Relaxed structures: Li2AuGa

Films of Li2AuGa with (110) faces were cut to different thicknesses. Each has the bulk's composition, and bare surfaces. The in-plane lattice was held at the bulk's, and all atoms relaxed.

The (110) surface of Li2AuGa (F-43m), 4.4 Å film, relaxed in PBEsol (GPAW):
8
Lattice="6.173 0 0 0 4.365 0 0 0 15.1824" pbc="T T F"
Li 1.833 0 6.09
Li 5.916 2.182 6.406
Ga 4.417 0 6.531
Au 3.266 2.182 7.046
Au 0.18 0 8.136
Ga 1.33 2.182 8.651
Li 2.83 0 8.777
Li 4.92 2.182 9.093

The (110) surface of Li2AuGa (F-43m), 6.5 Å film, relaxed in PBEsol (GPAW):
12
Lattice="6.173 0 0 0 4.365 0 0 0 17.3648" pbc="T T F"
Li 6.087 2.182 6.329
Li 1.64 0 6.413
Ga 4.578 0 6.556
Au 3.183 2.182 6.759
Au 0.007 0 8.682
Li 2.953 0 8.682
Ga 1.402 2.182 8.682
Li 4.785 2.182 8.682
Au 3.183 2.182 10.606
Ga 4.578 0 10.808
Li 1.64 0 10.952
Li 6.087 2.182 11.035

The (110) surface of Li2AuGa (F-43m), 8.7 Å film, relaxed in PBEsol (GPAW):
16
Lattice="6.173 0 0 0 4.365 0 0 0 19.5472" pbc="T T F"
Li 1.674 0 6.333
Ga 4.527 0 6.375
Li 6.038 2.182 6.598
Au 3.236 2.182 6.748
Au 6.123 0 8.502
Li 3.104 0 8.608
Ga 1.532 2.182 8.736
Li 4.631 2.182 8.914
Li 1.545 0 10.633
Ga 4.618 0 10.812
Li 0.017 2.182 10.94
Au 3.037 2.182 11.045
Au 0.15 0 12.8
Li 2.951 0 12.949
Ga 1.441 2.182 13.173
Li 4.76 2.182 13.214
